Crystal record: AgSrAs (P42/mmc)

AgSrAs was derived from LiPbN (P42/mmc; itself made from LiSrN by substitution) by replacing N by As, then replacing Li by Ag, then replacing Pb by Sr.

We optimised the atoms and lattice with plane-wave PBEsol in VASP, keeping the symmetry. We then ran the hybrid HSE06 (our DFT code) and r2SCAN (our DFT code) on the result. For comparison we relaxed it with the machine-learned potential PET-OMAD-S.

Computing times, on virtual CPUs of a shared Intel Xeon (Granite Rapids) server
Method | k-points | One run
PBEsol (VASP) | 7×7×5 | not given
r2SCAN (our DFT code) | 7×7×5 | 2 min on 2 CPUs
HSE06 (our DFT code) | 4×4×3 | 1.9 min on 2 CPUs
PET-OMAD-S | n/a | under 1 s on 1 CPU
One run is the wall time to compute the 6-atom cell from scratch, at fixed geometry with those k-points, plus any analysis of its bands, orbitals and charges, which differs between methods.

A machine-learned potential finds that this structure, once disturbed, distorts and gains at least 60 meV per atom.

Tetragonal, P42/mmc (No. 131), with a = 4.809 Å, c = 8.009 Å
Ag 2b (1/2, 1/2, 0)
As 2c (0, 1/2, 0)
Sr 2e (0, 0, 1/4)

Sr has 4 As at 3.13 Å.

Property | Method and value
Band gap (eV) | PBEsol gives 0.31, HSE06 gives 1.16, r2SCAN gives 0.69
Formation energy (eV/atom) | PBEsol gives −0.518, PET-OMAD-S gives −0.512
Volume per atom (Å³) | PBEsol gives 30.87, PET-OMAD-S gives 30.78
Bulk modulus (GPa) | PET-OMAD-S gives 38
Harmonic-mean electron mass (m_e) | PBEsol gives 0.159, r2SCAN gives 0.179
Harmonic-mean hole mass (m_e) | PBEsol gives 0.51, r2SCAN gives 0.59
Shear modulus (GPa) | PET-OMAD-S gives 11
Highest TO phonon at Γ (cm⁻¹) | PET-OMAD-S gives 315

In PBEsol the gap is indirect; the valence edge is mainly As p and Ag d; the conduction edge is mainly Ag s, As s and Ag d.

At 0 K, PBEsol in our DFT code finds it unstable, with imaginary vibration at the zone centre (down to 73i cm⁻¹).